Relaxed structures: NiPtGeSi

Films of NiPtGeSi with (100) faces were cut to different thicknesses. Each has the bulk's composition, and bare surfaces. Indices refer to the conventional cell of the ordered crystal (Pmn21). The in-plane lattice was held at the bulk's, and all atoms relaxed.

NiPtGeSi (Pmn21), relaxed in PBE (SIESTA):
{"group": "Pmn2_1", "cell": {"a": 3.578, "b": 5.538, "c": 5.972}, "sites": [["Ge", "2a", 0, 0.9259, 0.4088], ["Ni", "2a", 0, 0.2608, 0.6906], ["Pt", "2a", 0, 0.7401, 0.8131], ["Si", "2a", 0, 0.4336, 0.0875]]}

The (100) surface of NiPtGeSi (Pmn21), 3.6 Å film, relaxed in PBEsol (GPAW):
8
Lattice="5.4269 0 0 0 5.8626 0 0 0 14.7772" pbc="T T F"
Ge 0 0 5.91
Si 2.713 2.931 6.195
Pt 1.331 1.466 7.389
Ni 4.069 1.466 7.389
Ni 1.358 4.397 7.388
Pt 4.096 4.397 7.388
Si 2.713 0 8.582
Ge 0 2.932 8.867

The (100) surface of NiPtGeSi (Pmn21), 3.6 Å film, relaxed in PBE (SIESTA):
8
Lattice="5.5406 0 0 0 5.9718 0 0 0 14.7772" pbc="T T F"
Ge 0 -0.001 5.874
Si 2.77 2.986 6.203
Pt 1.363 1.493 7.388
Ni 4.157 1.493 7.388
Ni 1.384 4.479 7.389
Pt 4.177 4.479 7.389
Si 2.77 0.001 8.575
Ge 0 2.985 8.903

The (100) surface of NiPtGeSi (Pmn21), 5.3 Å film, relaxed in PBEsol (GPAW):
12
Lattice="5.4269 0 0 0 5.8626 0 0 0 16.5544" pbc="T T F"
Ge 5.054 0.475 6.508
Si 2.278 2.596 6.61
Pt 4.096 4.043 6.572
Ni 1.426 4.7 6.798
Pt 1.399 1.085 8.277
Ni 4.005 1.734 8.277
Ge 0.288 3.367 8.277
Si 3.124 5.359 8.277
Ni 1.426 4.7 9.756
Si 2.278 2.596 9.944
Ge 5.054 0.475 10.047
Pt 4.096 4.043 9.982

The (100) surface of NiPtGeSi (Pmn21), 5.3 Å film, relaxed in PBE (SIESTA):
12
Lattice="5.5406 0 0 0 5.9718 0 0 0 16.5544" pbc="T T F"
Ge 5.171 0.485 6.479
Si 2.316 2.659 6.605
Pt 4.164 4.116 6.563
Ni 1.47 4.787 6.834
Pt 1.448 1.099 8.277
Ni 4.068 1.755 8.277
Ge 0.27 3.406 8.277
Si 3.221 5.477 8.277
Ni 1.47 4.787 9.72
Si 2.316 2.659 9.949
Pt 4.164 4.116 9.992
Ge 5.171 0.485 10.075

The (100) surface of NiPtGeSi (Pmn21), 7.1 Å film, relaxed in PBEsol (GPAW):
16
Lattice="5.4269 0 0 0 5.8626 0 0 0 18.3315" pbc="T T F"
Ge 4.971 0.505 6.435
Si 2.263 2.616 6.568
Pt 4.111 4.034 6.619
Ni 1.388 4.692 6.785
Pt 1.39 1.097 8.171
Ni 4.001 1.764 8.286
Si 3.086 5.333 8.284
Ge 0.32 3.41 8.37
Ge 5.107 0.478 9.962
Si 2.341 2.402 10.048
Ni 1.426 4.695 10.046
Pt 4.036 4.028 10.161
Ni 4.039 1.761 11.547
Pt 1.316 1.103 11.713
Si 3.164 5.548 11.764
Ge 0.456 3.436 11.896

The (100) surface of NiPtGeSi (Pmn21), 7.1 Å film, relaxed in PBE (SIESTA):
16
Lattice="5.5406 0 0 0 5.9718 0 0 0 18.3315" pbc="T T F"
Ge 5.068 0.529 6.393
Si 2.303 2.685 6.571
Pt 4.188 4.106 6.617
Ni 1.421 4.774 6.812
Pt 1.438 1.109 8.152
Ni 4.065 1.79 8.3
Si 3.168 5.447 8.278
Ge 0.312 3.447 8.382
Ge 5.229 0.461 9.95
Ni 1.476 4.776 10.032
Si 2.373 2.461 10.054
Pt 4.103 4.095 10.179
Ni 4.12 1.788 11.519
Pt 1.353 1.121 11.715
Si 3.238 5.67 11.76
Ge 0.473 3.515 11.939
